Relaxed structures: TaNb3N4

In TaNb3N4, every N atom was replaced by C or P. Each began in the structure of TaNb3N4, and the atoms and the lattice relaxed within its symmetry.

TaNb3C4 (C2/m), relaxed in r2SCAN (VASP):
{"group": "C2/m", "cell": {"a": 10.504, "b": 3.165, "c": 5.486, "beta": 100.01}, "sites": [["C", "4i", 0.1235, 0.5, 0.8767], ["C", "4i", 0.1244, 0, 0.3727], ["Nb", "2d", 0, 0.5, 0.5], ["Nb", "4i", 0.2491, 0, 0.7487], ["Ta", "2a", 0, 0, 0]]}

TaNb3P4 (C2/m), unstable to distortion according to a learned potential, relaxed in r2SCAN (VASP):
{"group": "C2/m", "cell": {"a": 11.863, "b": 3.561, "c": 6.251, "beta": 98.71}, "sites": [["Nb", "2d", 0, 0.5, 0.5], ["Nb", "4i", 0.2401, 0, 0.7093], ["P", "4i", 0.1198, 0, 0.3583], ["P", "4i", 0.1311, 0.5, 0.8861], ["Ta", "2a", 0, 0, 0]]}

TaNb3C4 (C2/m), held on the lattice of TaNb3N4, relaxed in r2SCAN (VASP):
{"group": "C2/m", "cell": {"a": 10.321, "b": 3.096, "c": 5.478, "beta": 99.33}, "sites": [["C", "4i", 0.124, 0.5, 0.8769], ["C", "4i", 0.1243, 0, 0.3723], ["Nb", "2d", 0, 0.5, 0.5], ["Nb", "4i", 0.2487, 0, 0.7476], ["Ta", "2a", 0, 0, 0]]}
